Relaxed structures: Mg2VO4

In Mg2VO4, one V atom in 4 was replaced by Li, Ni or Pd. All runs used one cell of 28 atoms, in which the atoms and the lattice relaxed.

Li substituting for V in Mg2VO4 (Fd-3m), 1 in 4, spin-polarized, relaxed in PBEsol (our DFT code):
{"group": "P-4m2", "cell": {"a": 5.922, "c": 8.407}, "sites": [["Li", "1a", 0, 0, 0], ["Mg", "4j", 0, 0.2487, 0.3653], ["Mg", "4k", 0.2271, 0.5, 0.1213], ["O", "4j", 0, 0.2635, 0.6216], ["O", "4j", 0, 0.2667, 0.1412], ["O", "4k", 0.243, 0.5, 0.8632], ["O", "4k", 0.2597, 0.5, 0.3845], ["V", "1c", 0.5, 0.5, 0.5], ["V", "2g", 0, 0.5, 0.7486]]}

Li substituting for V in Mg2VO4 (Fd-3m), 1 in 4, spin-polarized, relaxed in r2SCAN (VASP):
{"group": "P-4m2", "cell": {"a": 5.907, "c": 8.387}, "sites": [["Li", "1a", 0, 0, 0], ["Mg", "4j", 0, 0.2486, 0.3651], ["Mg", "4k", 0.227, 0.5, 0.1213], ["O", "4j", 0, 0.2626, 0.6214], ["O", "4j", 0, 0.2672, 0.1413], ["O", "4k", 0.245, 0.5, 0.8643], ["O", "4k", 0.2585, 0.5, 0.3839], ["V", "1c", 0.5, 0.5, 0.5], ["V", "2g", 0, 0.5, 0.7498]]}

Ni substituting for V in Mg2VO4 (Fd-3m), 1 in 4, spin-polarized, relaxed in PBEsol (our DFT code):
{"group": "P-4m2", "cell": {"a": 5.889, "c": 8.365}, "sites": [["Mg", "4j", 0, 0.2466, 0.3697], ["Mg", "4k", 0.2393, 0.5, 0.1213], ["Ni", "1a", 0, 0, 0], ["O", "4j", 0, 0.2572, 0.6215], ["O", "4j", 0, 0.2633, 0.1364], ["O", "4k", 0.2506, 0.5, 0.8693], ["O", "4k", 0.2577, 0.5, 0.3816], ["V", "1c", 0.5, 0.5, 0.5], ["V", "2g", 0, 0.5, 0.7514]]}

Ni substituting for V in Mg2VO4 (Fd-3m), 1 in 4, spin-polarized, relaxed in r2SCAN (VASP):
{"group": "P-4m2", "cell": {"a": 5.908, "c": 8.254}, "sites": [["Mg", "4j", 0, 0.2436, 0.3702], ["Mg", "4k", 0.242, 0.5, 0.1206], ["Ni", "1a", 0, 0, 0], ["O", "4j", 0, 0.2521, 0.622], ["O", "4j", 0, 0.2647, 0.1317], ["O", "4k", 0.257, 0.5, 0.3816], ["O", "4k", 0.2575, 0.5, 0.8689], ["V", "1c", 0.5, 0.5, 0.5], ["V", "2g", 0, 0.5, 0.7546]]}

Pd substituting for V in Mg2VO4 (Fd-3m), 1 in 4, spin-polarized, relaxed in PBEsol (our DFT code):
{"group": "P-4m2", "cell": {"a": 5.913, "c": 8.54}, "sites": [["Mg", "4j", 0, 0.2498, 0.3758], ["Mg", "4k", 0.2406, 0.5, 0.1254], ["O", "4j", 0, 0.2603, 0.6222], ["O", "4j", 0, 0.2747, 0.1521], ["O", "4k", 0.2476, 0.5, 0.8708], ["O", "4k", 0.26, 0.5, 0.3846], ["Pd", "1a", 0, 0, 0], ["V", "1c", 0.5, 0.5, 0.5], ["V", "2g", 0, 0.5, 0.7525]]}

Pd substituting for V in Mg2VO4 (Fd-3m), 1 in 4, spin-polarized, relaxed in r2SCAN (VASP) (doubtful):
{"group": "P-4m2", "cell": {"a": 5.897, "c": 8.532}, "sites": [["Mg", "4j", 0, 0.2475, 0.3756], ["Mg", "4k", 0.2437, 0.5, 0.1233], ["O", "4j", 0, 0.2565, 0.6193], ["O", "4j", 0, 0.2748, 0.1503], ["O", "4k", 0.2491, 0.5, 0.8745], ["O", "4k", 0.2599, 0.5, 0.3836], ["Pd", "1a", 0, 0, 0], ["V", "1c", 0.5, 0.5, 0.5], ["V", "2g", 0, 0.5, 0.7507]]}
